Relaxed structures: Ag2CdO4

One point defect at a time was put into Ag2CdO4: Ag vacancy; H interstitial. The perfect cell has 28 atoms. Its lattice was held, and the atoms relaxed.

Ag2CdO4 (I41/amd), relaxed in PBE (VASP):
{"group": "I4_1/amd", "origin": 2, "cell": {"a": 5.983, "c": 11.981}, "sites": [["Ag", "8d", 0, 0, 0.5], ["Cd", "4a", 0, 0.25, 0.875], ["O", "16h", 0, 0.0216, 0.2526]]}

A neutral Ag vacancy in Ag2CdO4 (I41/amd), 28-atom cell, spin-polarized, relaxed in PBE (VASP):
27
Lattice="-2.9913 -2.9913 -5.9903 -2.9913 -2.9913 5.9903 -5.9825 5.9825 0" pbc="T T T"
Cd -8.884 3.005 -5.877
O -7.309 0.037 -4.502
O -4.644 0.031 -4.504
O -7.388 2.937 -4.272
O -8.976 1.635 -1.587
O -5.982 -4.368 -1.454
Ag -4.485 -2.997 -1.489
O -5.984 -1.637 -1.474
O -2.992 -1.624 -1.543
O -5.982 1.624 -1.452
Ag -7.478 2.991 -1.498
O -5.981 4.348 -1.408
Cd -6.057 -0.004 0.072
O -4.426 -2.922 1.312
O -7.568 3.046 1.277
Ag -3.001 -1.57 1.418
O -4.33 -0.031 1.509
O -1.665 -0.037 1.507
Ag -2.991 1.496 1.498
Ag -8.965 -1.421 1.578
O -7.539 -0.069 1.683
Cd -5.908 -2.988 2.923
Cd -6.072 2.977 2.882
O -5.984 1.377 4.45
O -5.981 -1.355 4.469
Ag -7.48 0.006 4.484
Ag -4.487 0 4.493

A neutral H interstitial in Ag2CdO4 (I41/amd), 28-atom cell, spin-polarized, relaxed in PBE (VASP):
29
Lattice="-2.9913 -2.9913 -5.9903 -2.9913 -2.9913 5.9903 -5.9825 5.9825 0" pbc="T T T"
Ag -6.013 -1.469 -4.47
O -7.408 0.013 -4.493
O -4.666 0.061 -4.462
Ag -6.067 1.525 -4.509
H -6.014 0.914 -2.124
O -6.029 -4.367 -1.545
Ag -4.542 -2.987 -1.519
O -6.025 -1.58 -1.52
O -3.034 -1.618 -1.473
O -9.056 1.601 -1.483
Ag -7.54 2.962 -1.474
Ag -4.512 2.97 -1.462
O -6.03 4.324 -1.484
O -6.025 1.455 -1.303
Cd -0.066 0.004 -0.014
Cd -6.021 -0.312 0.252
O -4.409 -2.938 1.414
O -7.645 2.997 1.402
Ag -3.005 -1.474 1.513
O -10.42 0.029 1.54
Ag -9.04 1.522 1.479
O -7.69 0.009 1.637
O -4.371 0.008 1.645
O -1.642 0.027 1.561
Cd -5.952 -3.006 3.004
Cd -6.099 2.974 2.987
O -5.986 -1.383 4.53
Ag -4.519 0.01 4.481
O -6.024 1.385 4.541
